Magnetic moments of CaMn2Ta2O9 (Cmc21)

The starting structure is that of CaBi2Ta2O9 (Cmc21), with Bi replaced by Mn.

Method
VASP relaxed the atoms and the lattice in PBE+U, with PBE PAW potentials (O, Ca_pv, Mn_pv, Ta_pv), a 520 eV cutoff, Gaussian smearing of 0.05 eV, U = 3.9 eV on Mn d and 4×4×4 k-points along the computed cell's own vectors. r2SCAN was run once at that geometry, with no U, from the same starting spins. The spins are collinear and spin–orbit coupling is left out, so no moment has an orbital part. An atom's moment is the part within a sphere round it, so the atoms' moments needn't add up to the cell's. In a test, such moments on V to Ni lay typically 0.2 to 0.4 μB from measured ordered moments. In a test, a search of spin orders like the one below ended with antiparallel spins for three in four known antiferromagnets, and with parallel ones for seven in eight ferromagnets.

Computing times, on virtual CPUs of a shared server
Method | k-points | Work | Runs | Total CPU time
PBE+U (VASP) | 4×4×4 | 1 cell of 28 atoms, relaxed | 13 | 15 h
r2SCAN (VASP) | 4×4×4 | 1 cell of 28 atoms, fixed geometry | 1 | 2.4 h
A total includes any relaxation, mostly from another method's geometry, and further runs for band edges, spin states, other properties or references, whose cells and meshes can differ.

The atoms moved far, or the cell changed much in shape, as it relaxed. So its bonds may not be those of the starting structure. In a metal, r2SCAN tends to overstate moments. The PBE+U formation energy is against the pure elements, each relaxed by the same method but with no U on Mn. It includes the fitted corrections of Wang et al. (2021) that the Materials Project uses: −0.687 eV for each O and −1.668 eV for each Mn. In a test on known compounds, such values lay typically 0.05 eV per atom from measured enthalpies, and over 0.18 in one case of ten. It doesn't show whether the crystal is stable against other compounds.

Structure
The crystal is orthorhombic (Cmc21). Its 28-atom cell in extended XYZ format, in Å:
28
Lattice="0 5.4899 0 0 0 5.4724 12.0101 -2.7449 0" pbc="T T T"
O 3.814 -0.598 5.078
O 9.767 -0.214 0.755
O 0 3.656 4.956
O 0 1.834 2.22
O 2.243 2.531 0.755
O 6.15 3.651 4.414
O 3.814 0.598 2.342
O 1.469 0.163 3.828
O 10.541 2.908 3.828
O 9.767 0.214 3.491
O 8.196 3.343 2.342
O 10.541 2.582 1.092
O 5.86 -0.906 1.678
O 2.243 2.959 3.491
O 6.15 1.839 1.678
O 1.469 -0.163 1.092
O 8.196 2.147 5.078
O 5.86 0.906 4.414
Ca 0 4.151 2.556
Ca 0 1.339 5.293
Mn 5.048 0.659 0.708
Mn 6.963 3.404 0.708
Mn 5.048 -0.659 3.444
Mn 6.963 2.086 3.444
Ta 9.956 1.379 5.129
Ta 2.054 1.366 2.393
Ta 9.956 -1.379 2.393
Ta 2.054 4.124 5.129

Spin moments in μB, in the same order of atoms:
PBE+U: −0.04 0.00 0.00 0.00 0.00 −0.07 −0.04 0.00 0.00 0.00 −0.04 0.00 −0.07 0.00 −0.07 0.00 −0.04 −0.07 0.00 0.00 3.94 3.94 3.94 3.94 0.02 0.02 0.02 0.02
r2SCAN: 0.00 0.00 0.00 0.00 0.00 0.01 0.00 0.00 0.00 0.00 0.00 0.00 0.01 0.00 0.01 0.00 0.00 0.01 0.00 0.00 3.79 3.79 3.79 3.79 0.02 0.02 0.02 0.02

Results
Property | Method and value
Net spin moment of the 28-atom cell | PBE+U gives 16.00 μB, r2SCAN gives 16.02 μB
Formation energy | PBE+U gives −2.879 eV/atom
Volume | PBE+U gives 12.89 Å³ per atom

In PBE+U the state given has parallel spins, and no gap or one of under 0.1 eV. Its spins started with sizes of 5 μB on Mn. The crystal was first relaxed from a start with parallel spins, and two other patterns of signs were then tried at that geometry. The first state is the one given. The nearest other had antiparallel spins that cancel, and lay 35 meV per atom of Mn above it. An order that wasn't tried may lie lower. The relaxation kept the symmetry of the atoms and their starting spins. Any distortions of under 0.02 Å were then averaged out.